Crystal record: ZrTi5O6 (P-6)

This crystal was modelled from TiO (P-62m) by replacing 16.7% of the Ti by Zr in an ordered pattern.

Method
Structure relaxed by PBE in the program VASP. Relaxed separately: the machine-learned potential MACE-MPA-0.

Computing times, on virtual CPUs of a shared server
Method | k-points | One run
PBE (VASP) | 7×7×5 | 4.9 min on 1 CPU
MACE-MPA-0 | n/a | under 1 s on 1 CPU
One run is the wall time to compute the 12-atom cell from scratch, at fixed geometry with those k-points, plus any analysis of its bands, orbitals and charges, which differs between methods.

The density of states is a broadened average over interpolated bands, and can be 20% or more from the value at the Fermi level itself.

Structure
The crystal is hexagonal (P-6). Its primitive cell in POSCAR format:
ZrTi5O6
1.0
5.0817 0 0
-2.5408 4.4009 0
0 0 5.8884
O Zr Ti
6 1 5
Direct
0.6059 0.6113 0.9924
0.6059 0.6113 0.5076
0.3887 0.9947 0.9924
0.3887 0.9947 0.5076
0.0053 0.3941 0.9924
0.0053 0.3941 0.5076
0.6667 0.3333 0.25
0.6667 0.3333 0.75
0.3333 0.6667 0.25
0.3333 0.6667 0.75
0 0 0.9985
0 0 0.5015

Stability
At 0 K, MACE-MPA-0 finds no imaginary vibration in a supercell of 48 atoms. Its PBE energy of mixing from TiO and ZrO in the P-62m structure is +19 meV/atom.

Properties
Method | Formation energy (eV/atom) | Volume per atom (Å³) | Bulk modulus (GPa) | Density of states within 0.4 eV of E_F (states/eV per atom)
PBE | −2.575 | 10.97 | n/a | 0.20
MACE-MPA-0 | −2.504 | 10.81 | 179 | n/a

It has no band gap in PBE, and the states at the Fermi level are mainly Ti d.